Relaxed structures: Si2CGe

In Si2CGe, every Si atom was replaced by Sn or Pb. Each began in the structure of Si2CGe, and the atoms and the lattice relaxed within its symmetry.

Sn2CGe (R3m), unstable to distortion according to a learned potential, relaxed in PBEsol (Quantum ESPRESSO):
{"group": "R3m", "cell": {"a": 3.223, "c": 26.215}, "sites": [["C", "3a", 0, 0, 0.621], ["Ge", "3a", 0, 0, 0.2639], ["Sn", "3a", 0, 0, 0.1579], ["Sn", "3a", 0, 0, 0.7072]]}
